Relaxed structures: InGa7Te2Se6

Biaxial strain was applied to InGa7Te2Se6 in the (0001) plane. Positive strain is tensile. Indices refer to the conventional cell of the ordered crystal (P3m1). The atoms and the rest of the lattice relaxed, so that the only stress is the imposed one.

InGa7Te2Se6 (P3m1), relaxed in HSE06+D3 (VASP):
{"group": "P3m1", "cell": {"a": 3.868, "c": 33.536}, "sites": [["Ga", "1b", "1/3", "2/3", 0.1681], ["Ga", "1b", "1/3", "2/3", 0.5886], ["Ga", "1b", "1/3", "2/3", 0.6618], ["Ga", "1c", "2/3", "1/3", 0.3477], ["Ga", "1c", "2/3", "1/3", 0.4206], ["Ga", "1c", "2/3", "1/3", 0.8302], ["Ga", "1c", "2/3", "1/3", 0.9034], ["In", "1b", "1/3", "2/3", 0.0902], ["Se", "1b", "1/3", "2/3", 0.4536], ["Se", "1b", "1/3", "2/3", 0.7974], ["Se", "1b", "1/3", "2/3", 0.9364], ["Se", "1c", "2/3", "1/3", 0.2013], ["Se", "1c", "2/3", "1/3", 0.5558], ["Se", "1c", "2/3", "1/3", 0.6947], ["Te", "1b", "1/3", "2/3", 0.3076], ["Te", "1c", "2/3", "1/3", 0.0424]]}

InGa7Te2Se6 (P3m1), +0.8% biaxial strain in the (0001) plane, relaxed in HSE06+D3 (VASP):
{"group": "P3m1", "cell": {"a": 3.897, "c": 33.463}, "sites": [["Ga", "1b", "1/3", "2/3", 0.1677], ["Ga", "1b", "1/3", "2/3", 0.5888], ["Ga", "1b", "1/3", "2/3", 0.6622], ["Ga", "1c", "2/3", "1/3", 0.3477], ["Ga", "1c", "2/3", "1/3", 0.4209], ["Ga", "1c", "2/3", "1/3", 0.8302], ["Ga", "1c", "2/3", "1/3", 0.9036], ["In", "1b", "1/3", "2/3", 0.0897], ["Se", "1b", "1/3", "2/3", 0.4535], ["Se", "1b", "1/3", "2/3", 0.7977], ["Se", "1b", "1/3", "2/3", 0.9362], ["Se", "1c", "2/3", "1/3", 0.2007], ["Se", "1c", "2/3", "1/3", 0.5563], ["Se", "1c", "2/3", "1/3", 0.6947], ["Te", "1b", "1/3", "2/3", 0.3079], ["Te", "1c", "2/3", "1/3", 0.0422]]}

InGa7Te2Se6 (P3m1), +0.8% biaxial strain in the (0001) plane, relaxed in rev-vdW-DF2 (VASP):
{"group": "P3m1", "cell": {"a": 3.928, "c": 32.686}, "sites": [["Ga", "1b", "1/3", "2/3", 0.1693], ["Ga", "1b", "1/3", "2/3", 0.5879], ["Ga", "1b", "1/3", "2/3", 0.6632], ["Ga", "1c", "2/3", "1/3", 0.347], ["Ga", "1c", "2/3", "1/3", 0.422], ["Ga", "1c", "2/3", "1/3", 0.8288], ["Ga", "1c", "2/3", "1/3", 0.9041], ["In", "1b", "1/3", "2/3", 0.089], ["Se", "1b", "1/3", "2/3", 0.4562], ["Se", "1b", "1/3", "2/3", 0.7948], ["Se", "1b", "1/3", "2/3", 0.9384], ["Se", "1c", "2/3", "1/3", 0.2038], ["Se", "1c", "2/3", "1/3", 0.5538], ["Se", "1c", "2/3", "1/3", 0.6974], ["Te", "1b", "1/3", "2/3", 0.3055], ["Te", "1c", "2/3", "1/3", 0.039]]}

InGa7Te2Se6 (P3m1), +0.8% biaxial strain in the (0001) plane, relaxed in r2SCAN+D3(BJ) (VASP):
{"group": "P3m1", "cell": {"a": 3.892, "c": 32.736}, "sites": [["Ga", "1b", "1/3", "2/3", 0.1685], ["Ga", "1b", "1/3", "2/3", 0.588], ["Ga", "1b", "1/3", "2/3", 0.6624], ["Ga", "1c", "2/3", "1/3", 0.3477], ["Ga", "1c", "2/3", "1/3", 0.4218], ["Ga", "1c", "2/3", "1/3", 0.8296], ["Ga", "1c", "2/3", "1/3", 0.904], ["In", "1b", "1/3", "2/3", 0.0891], ["Se", "1b", "1/3", "2/3", 0.4553], ["Se", "1b", "1/3", "2/3", 0.7962], ["Se", "1b", "1/3", "2/3", 0.9374], ["Se", "1c", "2/3", "1/3", 0.2023], ["Se", "1c", "2/3", "1/3", 0.5547], ["Se", "1c", "2/3", "1/3", 0.6959], ["Te", "1b", "1/3", "2/3", 0.3069], ["Te", "1c", "2/3", "1/3", 0.0402]]}

InGa7Te2Se6 (P3m1), +1.6% biaxial strain in the (0001) plane, relaxed in HSE06+D3 (VASP):
{"group": "P3m1", "cell": {"a": 3.928, "c": 33.413}, "sites": [["Ga", "1b", "1/3", "2/3", 0.1679], ["Ga", "1b", "1/3", "2/3", 0.5887], ["Ga", "1b", "1/3", "2/3", 0.6622], ["Ga", "1c", "2/3", "1/3", 0.3475], ["Ga", "1c", "2/3", "1/3", 0.4208], ["Ga", "1c", "2/3", "1/3", 0.8302], ["Ga", "1c", "2/3", "1/3", 0.9037], ["In", "1b", "1/3", "2/3", 0.0897], ["Se", "1b", "1/3", "2/3", 0.453], ["Se", "1b", "1/3", "2/3", 0.7981], ["Se", "1b", "1/3", "2/3", 0.936], ["Se", "1c", "2/3", "1/3", 0.2005], ["Se", "1c", "2/3", "1/3", 0.5566], ["Se", "1c", "2/3", "1/3", 0.6945], ["Te", "1b", "1/3", "2/3", 0.308], ["Te", "1c", "2/3", "1/3", 0.0426]]}

InGa7Te2Se6 (P3m1), +1.6% biaxial strain in the (0001) plane, relaxed in rev-vdW-DF2 (VASP):
{"group": "P3m1", "cell": {"a": 3.96, "c": 32.515}, "sites": [["Ga", "1b", "1/3", "2/3", 0.1693], ["Ga", "1b", "1/3", "2/3", 0.5878], ["Ga", "1b", "1/3", "2/3", 0.6635], ["Ga", "1c", "2/3", "1/3", 0.3469], ["Ga", "1c", "2/3", "1/3", 0.4223], ["Ga", "1c", "2/3", "1/3", 0.8285], ["Ga", "1c", "2/3", "1/3", 0.9043], ["In", "1b", "1/3", "2/3", 0.0885], ["Se", "1b", "1/3", "2/3", 0.4563], ["Se", "1b", "1/3", "2/3", 0.7948], ["Se", "1b", "1/3", "2/3", 0.9383], ["Se", "1c", "2/3", "1/3", 0.2036], ["Se", "1c", "2/3", "1/3", 0.5539], ["Se", "1c", "2/3", "1/3", 0.6974], ["Te", "1b", "1/3", "2/3", 0.3056], ["Te", "1c", "2/3", "1/3", 0.039]]}

InGa7Te2Se6 (P3m1), +1.6% biaxial strain in the (0001) plane, relaxed in r2SCAN+D3(BJ) (VASP):
{"group": "P3m1", "cell": {"a": 3.923, "c": 32.582}, "sites": [["Ga", "1b", "1/3", "2/3", 0.1688], ["Ga", "1b", "1/3", "2/3", 0.588], ["Ga", "1b", "1/3", "2/3", 0.6629], ["Ga", "1c", "2/3", "1/3", 0.3476], ["Ga", "1c", "2/3", "1/3", 0.4221], ["Ga", "1c", "2/3", "1/3", 0.829], ["Ga", "1c", "2/3", "1/3", 0.9038], ["In", "1b", "1/3", "2/3", 0.0889], ["Se", "1b", "1/3", "2/3", 0.4553], ["Se", "1b", "1/3", "2/3", 0.7959], ["Se", "1b", "1/3", "2/3", 0.9369], ["Se", "1c", "2/3", "1/3", 0.2023], ["Se", "1c", "2/3", "1/3", 0.555], ["Se", "1c", "2/3", "1/3", 0.696], ["Te", "1b", "1/3", "2/3", 0.3071], ["Te", "1c", "2/3", "1/3", 0.0403]]}

InGa7Te2Se6 (P3m1), +2.4% biaxial strain in the (0001) plane, relaxed in rev-vdW-DF2 (VASP):
{"group": "P3m1", "cell": {"a": 3.991, "c": 32.328}, "sites": [["Ga", "1b", "1/3", "2/3", 0.1694], ["Ga", "1b", "1/3", "2/3", 0.5875], ["Ga", "1b", "1/3", "2/3", 0.6637], ["Ga", "1c", "2/3", "1/3", 0.3466], ["Ga", "1c", "2/3", "1/3", 0.4225], ["Ga", "1c", "2/3", "1/3", 0.8285], ["Ga", "1c", "2/3", "1/3", 0.9047], ["In", "1b", "1/3", "2/3", 0.0881], ["Se", "1b", "1/3", "2/3", 0.4563], ["Se", "1b", "1/3", "2/3", 0.7949], ["Se", "1b", "1/3", "2/3", 0.9384], ["Se", "1c", "2/3", "1/3", 0.2035], ["Se", "1c", "2/3", "1/3", 0.5539], ["Se", "1c", "2/3", "1/3", 0.6974], ["Te", "1b", "1/3", "2/3", 0.3056], ["Te", "1c", "2/3", "1/3", 0.039]]}

InGa7Te2Se6 (P3m1), +2.4% biaxial strain in the (0001) plane, relaxed in r2SCAN+D3(BJ) (VASP):
{"group": "P3m1", "cell": {"a": 3.954, "c": 32.435}, "sites": [["Ga", "1b", "1/3", "2/3", 0.1692], ["Ga", "1b", "1/3", "2/3", 0.5882], ["Ga", "1b", "1/3", "2/3", 0.6633], ["Ga", "1c", "2/3", "1/3", 0.3471], ["Ga", "1c", "2/3", "1/3", 0.422], ["Ga", "1c", "2/3", "1/3", 0.8285], ["Ga", "1c", "2/3", "1/3", 0.9037], ["In", "1b", "1/3", "2/3", 0.089], ["Se", "1b", "1/3", "2/3", 0.455], ["Se", "1b", "1/3", "2/3", 0.7958], ["Se", "1b", "1/3", "2/3", 0.9366], ["Se", "1c", "2/3", "1/3", 0.2025], ["Se", "1c", "2/3", "1/3", 0.5554], ["Se", "1c", "2/3", "1/3", 0.6961], ["Te", "1b", "1/3", "2/3", 0.3069], ["Te", "1c", "2/3", "1/3", 0.0406]]}

InGa7Te2Se6 (P3m1), +2.4% biaxial strain in the (0001) plane, other dimensions held, relaxed in HSE06+D3 (VASP):
{"group": "P3m1", "cell": {"a": 3.959, "c": 33.526}, "sites": [["Ga", "1b", "1/3", "2/3", 0.1674], ["Ga", "1b", "1/3", "2/3", 0.5891], ["Ga", "1b", "1/3", "2/3", 0.6625], ["Ga", "1c", "2/3", "1/3", 0.3477], ["Ga", "1c", "2/3", "1/3", 0.4209], ["Ga", "1c", "2/3", "1/3", 0.8301], ["Ga", "1c", "2/3", "1/3", 0.9035], ["In", "1b", "1/3", "2/3", 0.0893], ["Se", "1b", "1/3", "2/3", 0.4526], ["Se", "1b", "1/3", "2/3", 0.7985], ["Se", "1b", "1/3", "2/3", 0.9353], ["Se", "1c", "2/3", "1/3", 0.1995], ["Se", "1c", "2/3", "1/3", 0.5575], ["Se", "1c", "2/3", "1/3", 0.6942], ["Te", "1b", "1/3", "2/3", 0.3088], ["Te", "1c", "2/3", "1/3", 0.0429]]}

InGa7Te2Se6 (P3m1), +2.4% biaxial strain in the (0001) plane, other dimensions held, relaxed in rev-vdW-DF2 (VASP):
{"group": "P3m1", "cell": {"a": 3.991, "c": 32.839}, "sites": [["Ga", "1b", "1/3", "2/3", 0.1688], ["Ga", "1b", "1/3", "2/3", 0.5883], ["Ga", "1b", "1/3", "2/3", 0.6635], ["Ga", "1c", "2/3", "1/3", 0.3473], ["Ga", "1c", "2/3", "1/3", 0.4222], ["Ga", "1c", "2/3", "1/3", 0.8285], ["Ga", "1c", "2/3", "1/3", 0.9037], ["In", "1b", "1/3", "2/3", 0.0886], ["Se", "1b", "1/3", "2/3", 0.4556], ["Se", "1b", "1/3", "2/3", 0.7953], ["Se", "1b", "1/3", "2/3", 0.9371], ["Se", "1c", "2/3", "1/3", 0.2025], ["Se", "1c", "2/3", "1/3", 0.5551], ["Se", "1c", "2/3", "1/3", 0.6967], ["Te", "1b", "1/3", "2/3", 0.3068], ["Te", "1c", "2/3", "1/3", 0.04]]}

InGa7Te2Se6 (P3m1), +2.4% biaxial strain in the (0001) plane, other dimensions held, relaxed in r2SCAN+D3(BJ) (VASP):
{"group": "P3m1", "cell": {"a": 3.954, "c": 32.873}, "sites": [["Ga", "1b", "1/3", "2/3", 0.1684], ["Ga", "1b", "1/3", "2/3", 0.5885], ["Ga", "1b", "1/3", "2/3", 0.6628], ["Ga", "1c", "2/3", "1/3", 0.348], ["Ga", "1c", "2/3", "1/3", 0.422], ["Ga", "1c", "2/3", "1/3", 0.8289], ["Ga", "1c", "2/3", "1/3", 0.9033], ["In", "1b", "1/3", "2/3", 0.089], ["Se", "1b", "1/3", "2/3", 0.4545], ["Se", "1b", "1/3", "2/3", 0.7966], ["Se", "1b", "1/3", "2/3", 0.9358], ["Se", "1c", "2/3", "1/3", 0.2013], ["Se", "1c", "2/3", "1/3", 0.5561], ["Se", "1c", "2/3", "1/3", 0.6953], ["Te", "1b", "1/3", "2/3", 0.3081], ["Te", "1c", "2/3", "1/3", 0.0412]]}
